Relaxed structures: Mg2Zn3O5

The amount of Au in Mg2Zn3O5 was varied, by putting it in place of one Mg atom (site 2 of 2) in cells of 30 and 20 atoms. In each cell the atoms and the lattice relaxed.

Au substituting for Mg (site 2 of 2) in Mg2Zn3O5 (Cm), 16.7% Au, spin-polarized, relaxed in r2SCAN (VASP):
30
Lattice="4.8732 5.4259 0.0673 4.8732 -5.4259 -0.0673 0 -4.0603 -6.8964" pbc="T T T"
O 6.505 -6.052 -6.594
O 4.865 -0.626 -6.527
O 3.249 -5.794 -6.393
Mg 4.917 -6.483 -5.548
Mg 6.454 -1.057 -5.48
Mg 3.249 -1.034 -5.486
O 4.871 -8.453 -5.286
O 3.249 -2.97 -5.164
O 6.5 -3.027 -5.219
Zn 8.122 -3.531 -4.175
Zn 1.642 -3.512 -4.134
Zn 4.856 -3.512 -4.134
O 4.905 -5.474 -3.868
O 3.249 -0.048 -3.794
O 6.466 -0.048 -3.801
Zn 8.122 -0.632 -2.91
Zn 1.652 -0.536 -2.728
Zn 4.845 -0.536 -2.728
O 8.122 -2.557 -2.461
O 1.543 -2.468 -2.488
O 4.955 -2.468 -2.488
Mg 6.497 -2.959 -1.425
Mg 4.874 2.467 -1.358
O 8.122 0.166 -1.138
O 1.622 0.517 -1.047
O 4.875 0.517 -1.047
Au 3.249 -3.232 -0.914
Zn 0.044 -0.043 -0.004
Zn 6.453 -0.043 -0.004
Zn 3.249 0.143 0.001

Au substituting for Mg (site 2 of 2) in Mg2Zn3O5 (Cm), 16.7% Au, spin-polarized, relaxed in PBEsol (VASP):
30
Lattice="4.8756 5.423 0.0718 4.8756 -5.423 -0.0718 0 -4.0639 -6.8966" pbc="T T T"
O 6.511 -6.046 -6.6
O 4.865 -0.623 -6.528
O 3.25 -5.796 -6.415
Mg 4.919 -6.484 -5.555
Mg 6.457 -1.061 -5.483
Mg 3.25 -1.035 -5.481
O 4.878 -8.461 -5.284
O 3.25 -2.982 -5.166
O 6.499 -3.037 -5.212
Zn 8.126 -3.534 -4.177
Zn 1.645 -3.515 -4.128
Zn 4.856 -3.515 -4.128
O 4.909 -5.474 -3.867
O 6.467 -0.051 -3.795
O 3.25 -0.048 -3.783
Zn 8.126 -0.635 -2.917
Zn 1.655 -0.539 -2.722
Zn 4.846 -0.539 -2.722
O 8.126 -2.554 -2.47
O 1.569 -2.471 -2.486
O 4.932 -2.471 -2.486
Mg 6.492 -2.954 -1.433
Mg 4.884 2.469 -1.361
O 8.126 0.167 -1.147
O 1.622 0.515 -1.047
O 4.879 0.515 -1.047
Au 3.25 -3.246 -0.898
Zn 0.042 -0.036 -0.003
Zn 6.459 -0.036 -0.003
Zn 3.25 0.147 -0.004

Au substituting for Mg (site 2 of 2) in Mg2Zn3O5 (Cm), 25% Au, spin-polarized, relaxed in r2SCAN (VASP):
20
Lattice="1.5517 5.3461 -0.0502 6.4634 -0.0795 -0.1038 1.7096 1.4487 -7.0733" pbc="T T T"
Zn 4.905 1.446 -7.117
O 3.212 4.769 -6.767
O 6.354 4.846 -6.557
Mg 8.081 4.248 -5.768
Mg 4.752 4.309 -5.643
O 1.692 2.385 -5.37
O 4.851 2.373 -5.369
Zn 6.519 1.803 -4.488
Zn 3.276 1.897 -4.25
O 8.071 5.242 -4.069
O 4.791 5.301 -3.954
Zn 6.458 4.878 -2.983
Zn 3.196 4.853 -2.866
O 6.657 2.83 -2.837
O 3.19 2.907 -2.566
Mg 1.655 2.4 -1.452
Au 5.233 2.81 -1.366
O 4.825 0.233 -1.109
O 1.589 0.467 -1.09
Zn 1.556 5.286 -0.06

Au substituting for Mg (site 2 of 2) in Mg2Zn3O5 (Cm), 25% Au, spin-polarized, relaxed in PBEsol (VASP) (doubtful):
20
Lattice="1.5275 5.3067 -0.0509 6.4699 -0.11 -0.0991 1.6989 1.4342 -7.0883" pbc="T T T"
O 3.192 4.738 -6.778
O 6.339 4.775 -6.579
Mg 8.067 4.189 -5.772
Mg 4.73 4.263 -5.653
O 4.835 2.321 -5.389
O 1.669 2.352 -5.38
Zn 6.496 1.76 -4.497
Zn 3.256 1.878 -4.255
O 8.045 5.17 -4.058
O 4.774 5.246 -3.955
Zn 6.429 4.812 -2.981
Zn 3.176 4.803 -2.87
O 6.635 2.769 -2.836
O 3.172 2.874 -2.583
Mg 1.649 2.384 -1.457
Au 5.266 2.763 -1.342
O 4.833 0.274 -1.119
O 1.592 0.447 -1.09
Zn 3.195 -0.027 -0.053
Zn 1.529 5.256 -0.065
